Relaxed structures: NdY3S6

Films of NdY3S6 were cut with (001) or (100) faces. Each has the bulk's composition, and bare surfaces. The in-plane lattice was held at the bulk's, and all atoms relaxed.

The (100) surface of NdY3S6 (P21/m), 10.3 Å film, spin-polarized, relaxed in PBEsol:
20
Lattice="3.934 0 0 0 11.1955 0 0 0 22.9298" pbc="T T F"
S 0.984 8.05 6.583
S 0.984 3.038 7.273
Y 0.984 5.504 7.341
Y 2.951 8.706 8.243
S 2.951 6.042 8.967
S 2.951 0.015 9.194
Y 0.984 1.83 9.553
S 0.984 8.47 10.283
S 2.951 3.428 10.787
Nd 0.984 5.536 11.165
Nd 2.951 9.847 11.765
S 0.984 0.76 12.143
S 2.951 6.914 12.646
Y 2.951 2.358 13.377
S 0.984 4.173 13.736
S 0.984 9.342 13.963
Y 0.984 6.677 14.687
Y 2.951 9.88 15.589
S 2.951 1.15 15.657
S 2.951 7.334 16.346
